Relaxed structures: SnSb2Se2Te2

A second layer was laid on a sheet of SnSb2Se2Te2, in different stackings. The atoms and the in-plane lattice relaxed, and the threefold axis kept the layers from sliding.

A sheet of SnSb2Se2Te2, relaxed in PBE+D3(BJ) (GPAW):
7
Lattice="4.1679 0 0 -2.0839 3.6095 0 0 0 23.5534" pbc="T T F"
Te 0 0 6.473
Sb 2.084 1.203 8.214
Se 0 2.406 10.003
Sb 0 0 11.755
Se 2.084 1.203 13.273
Sn 0 2.406 15.421
Te 0 0 17.086

A sheet of SnSb2Se2Te2, two layers, parallel, Te over Sn, relaxed in PBE+D3(BJ) (GPAW):
14
Lattice="4.1683 0 0 -2.0841 3.6098 0 0 0 37.2253" pbc="T T F"
Te 2.084 1.203 6.495
Sb 0 2.407 8.233
Se 0 0 10.025
Sb 2.084 1.203 11.769
Se 0 2.407 13.285
Sn 0 0 15.415
Te 2.084 1.203 17.091
Te 0 0 20.12
Sb 2.084 1.203 21.865
Se 0 2.407 23.66
Sb 0 0 25.405
Se 2.084 1.203 26.927
Sn 0 2.407 29.074
Te 0 0 30.74

A sheet of SnSb2Se2Te2, two layers, parallel, Te over Te, relaxed in PBE+D3(BJ) (GPAW):
14
Lattice="4.1659 0 0 -2.0829 3.6078 0 0 0 37.9253" pbc="T T F"
Te 2.083 1.203 6.486
Sb 0 2.405 8.226
Se 0 0 10.018
Sb 2.083 1.203 11.763
Se 0 2.405 13.279
Sn 0 0 15.424
Te 2.083 1.203 17.097
Te 2.083 1.203 20.816
Sb 0 2.405 22.565
Se 0 0 24.361
Sb 2.083 1.203 26.11
Se 0 2.405 27.631
Sn 0 0 29.781
Te 2.083 1.203 31.447

A sheet of SnSb2Se2Te2, two layers, turned 180°, Te over Se, relaxed in PBE+D3(BJ) (GPAW):
14
Lattice="4.1695 0 0 -2.0848 3.6109 0 0 0 37.2253" pbc="T T F"
Te 2.085 1.204 6.548
Sb 0 2.407 8.284
Se 0 0 10.078
Sb 2.085 1.204 11.821
Se 0 2.407 13.336
Sn 0 0 15.475
Te 2.085 1.204 17.149
Te 0 2.407 20.061
Sb 2.085 1.204 21.805
Se 0 0 23.606
Sb 0 2.407 25.354
Se 2.085 1.204 26.875
Sn 0 0 29.024
Te 0 2.407 30.689

A sheet of SnSb2Se2Te2, two layers, turned 180°, Te over Sn, relaxed in PBE+D3(BJ) (GPAW):
14
Lattice="4.1675 0 0 -2.0837 3.6091 0 0 0 37.2253" pbc="T T F"
Te 2.084 1.203 6.537
Sb 0 2.406 8.275
Se 0 0 10.07
Sb 2.084 1.203 11.812
Se 0 2.406 13.328
Sn 0 0 15.484
Te 2.084 1.203 17.166
Te 0 0 20.064
Sb 0 2.406 21.808
Se 2.084 1.203 23.611
Sb 0 0 25.354
Se 0 2.406 26.878
Sn 2.084 1.203 29.025
Te 0 0 30.691
